Computed properties of MgPtNiIn (F-43m)

This crystal was derived from MgRhNiIn (F-43m) by replacing Rh by Pt.

Method
r2SCAN: meta-GGA DFT (VASP), gave the structure
PBEsol: plane-wave DFT (VASP), relaxed for itself
PET-OMat-S: machine-learned potential, relaxed for itself
LDA: plane-wave DFT (Quantum ESPRESSO), relaxed for itself

Computing times, on virtual CPUs of a shared Intel Xeon server
Method | k-points | One run
r2SCAN (VASP) | 11×11×11 | not given
r2SCAN (GPAW) | 11×11×11 | 3.6 min on 4 CPUs
PBEsol (VASP) | 11×11×11 | not given
LDA (Quantum ESPRESSO) | 11×11×11 | not given
r2SCAN-L (VASP) | 11×11×11 | not given
rSCAN (VASP) | 11×11×11 | not given
PET-OMat-S | n/a | under 1 s on 1 CPU
One run is the wall time to compute the 4-atom cell from scratch, at fixed geometry with those k-points, plus any analysis of its bands, orbitals and charges, which differs between methods.

The properties listed below are for a state with no moment on Ni. The Fermi velocity is from interpolated bands, which at times puts it 10 to 20% too low. The density of states is a broadened average over interpolated bands, and can be 20% or more from the value at the Fermi level itself.

Structure
The crystal is cubic (F-43m). Its primitive cell in POSCAR format:
MgPtNiIn
1.0
0 3.1507 3.1507
3.1507 0 3.1507
3.1507 3.1507 0
Mg Ni Pt In
1 1 1 1
Direct
0 0 0
0.75 0.75 0.75
0.25 0.25 0.25
0.5 0.5 0.5

Stability
At 0 K, r2SCAN finds almost no stiffness against one strain, though local-orbital PBEsol in the program SIESTA finds no imaginary vibration at the zone centre.

Properties
Formation energy (eV/atom): r2SCAN gives −0.479, PBEsol gives −0.441, PET-OMat-S gives −0.436
Volume per atom (Å³): r2SCAN gives 15.64, PBEsol gives 15.46, PET-OMat-S gives 16.05, LDA gives 14.92
Density of states at E_F (states/eV per atom): r2SCAN gives 0.50, PBEsol gives 0.51, LDA gives 0.49
Highest phonon at Γ (cm⁻¹): PBEsol gives 274, PET-OMat-S gives 261
Mean Fermi velocity (10⁵ m/s): r2SCAN gives 6.8, PBEsol gives 6.7, LDA gives 6.9

It has no band gap in r2SCAN, and the states at the Fermi level are mainly Ni d and Pt d. The hybrid HSE06 in the program VASP has no result, as it failed a test of convergence.